Relaxed structures: Nb4N3

In Nb4N3, one Nb atom in 20 (5-fold site) was replaced by Li, Y or Ir. All runs used one cell of 35 atoms, in which the atoms and the lattice relaxed.

Li substituting for Nb (5-fold site) in Nb4N3 (I4/mmm), 1 in 20, relaxed in r2SCAN:
{"group": "I4", "cell": {"a": 9.802, "c": 8.604}, "sites": [["Li", "2a", 0, 0, 0.2457], ["N", "2a", 0, 0, 0.9946], ["N", "4b", 0, 0.5, 0.252], ["N", "8c", 0.0996, 0.8025, 0.2505], ["N", "8c", 0.0999, 0.3, 0.5], ["N", "8c", 0.1021, 0.8014, 0.7508], ["Nb", "2a", 0, 0, 0.7375], ["Nb", "4b", 0, 0.5, 0.0017], ["Nb", "8c", 0.0972, 0.3007, 0.7578], ["Nb", "8c", 0.0987, 0.2973, 0.2424], ["Nb", "8c", 0.1015, 0.8023, 0.0025], ["Nb", "8c", 0.1022, 0.7965, 0.4998]]}

Li substituting for Nb (5-fold site) in Nb4N3 (I4/mmm), 1 in 20, relaxed in PBEsol:
{"group": "I4", "cell": {"a": 9.723, "c": 8.574}, "sites": [["Li", "2a", 0, 0, 0.246], ["N", "2a", 0, 0, 0.9984], ["N", "4b", 0, 0.5, 0.2513], ["N", "8c", 0.0993, 0.8027, 0.2494], ["N", "8c", 0.1001, 0.3002, 0.5007], ["N", "8c", 0.1023, 0.8009, 0.7495], ["Nb", "2a", 0, 0, 0.746], ["Nb", "4b", 0, 0.5, 0.0013], ["Nb", "8c", 0.0974, 0.3007, 0.7524], ["Nb", "8c", 0.0985, 0.2971, 0.249], ["Nb", "8c", 0.1014, 0.7974, 0.4991], ["Nb", "8c", 0.1014, 0.8023, 0.0012]]}

Y substituting for Nb (5-fold site) in Nb4N3 (I4/mmm), 1 in 20, relaxed in r2SCAN:
{"group": "I4", "cell": {"a": 9.893, "c": 8.64}, "sites": [["N", "2a", 0, 0, 0.9927], ["N", "4b", 0, 0.5, 0.2497], ["N", "8c", 0.1003, 0.301, 0.4993], ["N", "8c", 0.1019, 0.8025, 0.7512], ["N", "8c", 0.1036, 0.7929, 0.2509], ["Nb", "2a", 0, 0, 0.739], ["Nb", "4b", 0, 0.5, 0.4995], ["Nb", "8c", 0.0976, 0.3008, 0.7565], ["Nb", "8c", 0.1011, 0.303, 0.2412], ["Nb", "8c", 0.1021, 0.7996, 0.9987], ["Nb", "8c", 0.1037, 0.7923, 0.5047], ["Y", "2a", 0, 0, 0.2595]]}

Y substituting for Nb (5-fold site) in Nb4N3 (I4/mmm), 1 in 20, relaxed in PBEsol:
{"group": "I4", "cell": {"a": 9.815, "c": 8.607}, "sites": [["N", "2a", 0, 0, 0.9942], ["N", "4b", 0, 0.5, 0.2495], ["N", "8c", 0.0999, 0.3008, 0.5001], ["N", "8c", 0.1026, 0.8022, 0.7502], ["N", "8c", 0.104, 0.7926, 0.2498], ["Nb", "2a", 0, 0, 0.7458], ["Nb", "4b", 0, 0.5, 0.4995], ["Nb", "8c", 0.0967, 0.3003, 0.7513], ["Nb", "8c", 0.1003, 0.3026, 0.2482], ["Nb", "8c", 0.1023, 0.7994, 0.9982], ["Nb", "8c", 0.1033, 0.7932, 0.5035], ["Y", "2a", 0, 0, 0.2568]]}

Ir substituting for Nb (5-fold site) in Nb4N3 (I4/mmm), 1 in 20, relaxed in r2SCAN:
{"group": "I4", "cell": {"a": 9.859, "c": 8.63}, "sites": [["Ir", "2a", 0, 0, 0.3748], ["N", "2a", 0, 0, 0.9876], ["N", "4b", 0, 0.5, 0.2467], ["N", "8c", 0.1015, 0.3011, 0.5009], ["N", "8c", 0.1031, 0.7961, 0.2413], ["N", "8c", 0.1049, 0.8005, 0.7443], ["Nb", "2a", 0, 0, 0.7304], ["Nb", "4b", 0, 0.5, 0.4972], ["Nb", "8c", 0.0939, 0.2988, 0.7581], ["Nb", "8c", 0.0951, 0.2936, 0.2447], ["Nb", "8c", 0.0991, 0.8048, 0.995], ["Nb", "8c", 0.1063, 0.7868, 0.4955]]}

Ir substituting for Nb (5-fold site) in Nb4N3 (I4/mmm), 1 in 20, relaxed in PBEsol:
{"group": "I4", "cell": {"a": 9.777, "c": 8.603}, "sites": [["Ir", "2a", 0, 0, 0.3691], ["N", "2a", 0, 0, 0.9892], ["N", "4b", 0, 0.5, 0.2477], ["N", "8c", 0.1016, 0.3013, 0.5001], ["N", "8c", 0.1029, 0.7974, 0.2413], ["N", "8c", 0.105, 0.8001, 0.7451], ["Nb", "2a", 0, 0, 0.735], ["Nb", "4b", 0, 0.5, 0.4981], ["Nb", "8c", 0.094, 0.3, 0.7514], ["Nb", "8c", 0.0948, 0.294, 0.2493], ["Nb", "8c", 0.0989, 0.8045, 0.9947], ["Nb", "8c", 0.1062, 0.7881, 0.4968]]}
